Relaxed structures: ZrVN2

Hydrostatic pressure was applied to ZrVN2. The atoms and the lattice relaxed at each pressure.

ZrVN2 (R-3m), at 2 GPa, relaxed in r2SCAN (VASP):
{"group": "R-3m", "cell": {"a": 3.113, "c": 14.731}, "sites": [["N", "6c", 0, 0, 0.2558], ["V", "3a", 0, 0, 0], ["Zr", "3b", 0, 0, 0.5]]}

ZrVN2 (R-3m), at 2 GPa, relaxed in PBEsol (VASP):
{"group": "R-3m", "cell": {"a": 3.082, "c": 14.659}, "sites": [["N", "6c", 0, 0, 0.257], ["V", "3a", 0, 0, 0], ["Zr", "3b", 0, 0, 0.5]]}

ZrVN2 (R-3m), at 4 GPa, relaxed in r2SCAN (VASP):
{"group": "R-3m", "cell": {"a": 3.105, "c": 14.699}, "sites": [["N", "6c", 0, 0, 0.2559], ["V", "3a", 0, 0, 0], ["Zr", "3b", 0, 0, 0.5]]}

ZrVN2 (R-3m), at 4 GPa, relaxed in PBEsol (VASP):
{"group": "R-3m", "cell": {"a": 3.075, "c": 14.63}, "sites": [["N", "6c", 0, 0, 0.2571], ["V", "3a", 0, 0, 0], ["Zr", "3b", 0, 0, 0.5]]}

ZrVN2 (R-3m), at 6 GPa, relaxed in r2SCAN (VASP):
{"group": "R-3m", "cell": {"a": 3.098, "c": 14.669}, "sites": [["N", "6c", 0, 0, 0.256], ["V", "3a", 0, 0, 0], ["Zr", "3b", 0, 0, 0.5]]}

ZrVN2 (R-3m), at 8 GPa, relaxed in r2SCAN (VASP):
{"group": "R-3m", "cell": {"a": 3.091, "c": 14.639}, "sites": [["N", "6c", 0, 0, 0.2561], ["V", "3a", 0, 0, 0], ["Zr", "3b", 0, 0, 0.5]]}

ZrVN2 (R-3m), at 8 GPa, relaxed in PBEsol (VASP):
{"group": "R-3m", "cell": {"a": 3.061, "c": 14.574}, "sites": [["N", "6c", 0, 0, 0.2573], ["V", "3a", 0, 0, 0], ["Zr", "3b", 0, 0, 0.5]]}
